Relaxed structures: TaWTi2N4

The amount of O in TaWTi2N4 was varied, by putting it in place of one N atom (site 8 of 8) in cells of 48 and 16 atoms. In each cell the atoms and the lattice relaxed.

TaWTi2N4 (P3m1), relaxed in PBEsol (VASP):
{"group": "P3m1", "cell": {"a": 2.878, "c": 22.141}, "sites": [["N", "1b", "1/3", "2/3", 0.1973], ["N", "1b", "1/3", "2/3", 0.4343], ["N", "1b", "1/3", "2/3", 0.6835], ["N", "1b", "1/3", "2/3", 0.9345], ["N", "1c", "2/3", "1/3", 0.0661], ["N", "1c", "2/3", "1/3", 0.317], ["N", "1c", "2/3", "1/3", 0.5551], ["N", "1c", "2/3", "1/3", 0.8122], ["Ta", "1a", 0, 0, 0.1323], ["Ta", "1a", 0, 0, 0.9994], ["Ti", "1a", 0, 0, 0.2581], ["Ti", "1a", 0, 0, 0.3756], ["Ti", "1a", 0, 0, 0.4943], ["Ti", "1a", 0, 0, 0.8731], ["W", "1a", 0, 0, 0.6189], ["W", "1a", 0, 0, 0.7483]]}

O substituting for N (site 8 of 8) in TaWTi2N4 (P3m1), 4.17% O, relaxed in PBEsol (VASP):
{"group": "P31m", "cell": {"a": 4.978, "c": 22.189}, "sites": [["N", "1a", 0, 0, 0.3168], ["N", "1a", 0, 0, 0.5657], ["N", "1a", 0, 0, 0.8019], ["N", "2b", "1/3", "2/3", 0.066], ["N", "2b", "1/3", "2/3", 0.3167], ["N", "2b", "1/3", "2/3", 0.5657], ["N", "2b", "1/3", "2/3", 0.8021], ["N", "3c", 0, 0.6649, 0.9336], ["N", "3c", 0, 0.6666, 0.4452], ["N", "3c", 0, 0.6667, 0.6826], ["N", "3c", 0, 0.667, 0.188], ["O", "1a", 0, 0, 0.0667], ["Ta", "3c", 0, 0.3321, 0.867], ["Ta", "3c", 0, 0.3396, 0.9993], ["Ti", "3c", 0, 0.3332, 0.5058], ["Ti", "3c", 0, 0.3333, 0.6243], ["Ti", "3c", 0, 0.3336, 0.7413], ["Ti", "3c", 0, 0.3416, 0.1281], ["W", "3c", 0, 0.3319, 0.2525], ["W", "3c", 0, 0.3335, 0.3814]]}

O substituting for N (site 8 of 8) in TaWTi2N4 (P3m1), 12.5% O, relaxed in PBEsol (VASP):
16
Lattice="0 1.4317 -2.4797 0 1.4317 2.4797 22.3598 0 0" pbc="T T T"
N 1.506 1.432 -0.827
N 7.11 1.432 -0.827
N 12.399 1.432 -0.827
N 18.132 1.432 -0.827
Ta 0.077 0 0
Ta 3.006 0 0
Ti 5.8 0 0
Ti 8.411 0 0
Ti 11.048 0 0
W 13.815 0 0
W 16.685 0 0
Ti 19.434 0 0
N 4.448 1.432 0.827
N 9.717 1.432 0.827
N 15.265 1.432 0.827
O 20.846 1.432 0.827
